HfRhCuZn (I-4m2)

HfRhCuZn was built from HfRhNiZn (I-4m2) by replacing Ni by Cu.

Method
r2SCAN: meta-GGA DFT (our DFT code), gave the structure
HSE06: hybrid DFT (our DFT code), relaxed for itself

Computing times, on virtual CPUs of a shared AMD EPYC server
Method | k-points | One run
r2SCAN (our DFT code) | 12×12×12 | 64 s on 1 CPU
mBEEF (VASP) | 12×12×12 | not given
SCAN (VASP) | 12×12×12 | not given
HSE06 (our DFT code) | 10×10×10 | 2 min on 8 CPUs
PBEsol+DMFT (w2dynamics) | 16×16×16 | not given
One run is the wall time to compute the 4-atom cell from scratch, at fixed geometry with those k-points, plus any analysis of its bands, orbitals and charges, which differs between methods. DMFT's k-points and times are for primitive cells, which can have fewer atoms, and one run covers its bands and all the iterations of its loop.

The plasma energy is the unscreened one, from the bands' slopes on the Fermi surface, which was sampled on a fine grid of its own, and not on the k-mesh. It is not the plasmon's energy, which is shifted by transitions between bands. Among metals that have been measured, Drude fits to optical data mostly come within 10% of such values for simple and noble metals. They are up to about 40% lower for transition metals and their compounds, and lower still for strongly correlated ones. The mean over directions is a root mean square, and can be far from the value in any one direction: here the values in the basal plane and along c differ by a factor of up to 2.1. Spin-orbit coupling can matter with Hf: in tests on metals with 5d elements, it lowered the plasma energy by 5% typically and 17% at most. The resistivity is only the part that phonons cause in a perfect, ordered crystal, by the Boltzmann equation with harmonic phonons and no thermal expansion. In tests, half of 74 compounds measured 1.1 to 2 times r2SCAN's value, or 1.2 to 2.1 times PBEsol's, in part from their defects. A quarter measured more, carbides often several times as much, and a few about a third less than was computed. Spin-orbit coupling is left out, and can matter with Hf: in tests with Ta, W, Re, Ir and Pt, leaving it out put the resistivity 4 to 36% low. The mean over directions is the inverse of the mean conductivity, and is near a polycrystal's value. HSE06 tends to make a metal's bands too wide and its moments too large, so a GGA is often nearer to measurement.

Structure
Tetragonal, I-4m2 (No. 119), with a = 3.970 Å, c = 7.524 Å
Cu 2d (1/2, 0, 1/4)
Zn 2b (0, 0, 1/2)
Rh 2c (0, 1/2, 1/4)
Hf 2a (0, 0, 0)

Properties
Formation energy (eV/atom): r2SCAN gives −0.462, HSE06 gives −0.512
Volume per atom (Å³): r2SCAN gives 14.82, HSE06 gives 15.03
Resistivity from phonons at 300 K (mean over directions), in μΩ cm: r2SCAN gives 60.3
Drude plasma energy (mean over directions), in eV: r2SCAN gives 2.50

It has no band gap in r2SCAN. It has none in HSE06 either. The machine-learned potential SevenNet-l3i5 has no result, as it relaxes the parent to another structure. Dynamical mean-field theory (PBEsol+DMFT in w2dynamics; U = 4.5 eV and J = 0.67 eV on Rh d) describes the paramagnet at 600 K. Such results depend on U and J. The paramagnet is a Fermi liquid. It has a mass enhancement of 1.0 and no large unscreened d moment.

Stability
At 0 K, r2SCAN finds no imaginary vibration in a supercell of 500 atoms.